Crystal record: HfMoS4 (P-4m2)

HfMoS4 was built from HfTiS4 (P-4m2; itself made from HfO2 by substitution) by replacing Ti by V, then replacing V by Zr, then replacing Zr by Mo.

PBEsol: plane-wave DFT (GPAW), gave the structure
PET-OMat-S: machine-learned potential, relaxed for itself

Computing times, on virtual CPUs of a shared server
Method | k-points | One run
PBEsol (GPAW) | 9×9×6 | 2.6 min on 6 CPUs
PET-OMat-S | n/a | under 1 s on 1 CPU
One run is the wall time to compute the 6-atom cell from scratch, at fixed geometry with those k-points, plus any analysis of its bands, orbitals and charges, which differs between methods.

A machine-learned potential finds that this structure, once disturbed, distorts and gains at least 254 meV per atom. The density of states is a broadened average over interpolated bands, and can be 20% or more from the value at the Fermi level itself. The formation energy's elemental references include the S8 molecule. Bulk HfMoS4 was computed with parallel spins. At its relaxed geometry under PBEsol, one antiparallel start ends within 15 meV per magnetic atom, so the true order is left open.

The crystal is tetragonal (P-4m2). Its primitive cell in fractional coordinates:
a, b, c = 4.243, 4.243, 6.071 Å; α, β, γ = 90°, 90°, 90°
S 0 0.5 0.7108
S 0.5 0 0.7683
S 0.5 0 0.2892
S 0 0.5 0.2317
Mo 0.5 0.5 0.5
Hf 0 0 0

Property | PBEsol | PET-OMat-S
Formation energy (eV/atom) | −0.783 | −0.697
Spin moment per atom (μB) | 0.30 | n/a
Volume per atom (Å³) | 18.22 | 19.03
Density of states at E_F (states/eV per atom) | 0.30 | n/a

It has no band gap in PBEsol, and the states at the Fermi level are mainly Mo d. In VASP, PBEsol converged to another spin state.

At 0 K, PET-OMat-S finds it unstable, with imaginary vibration at the zone centre (down to 64i cm⁻¹).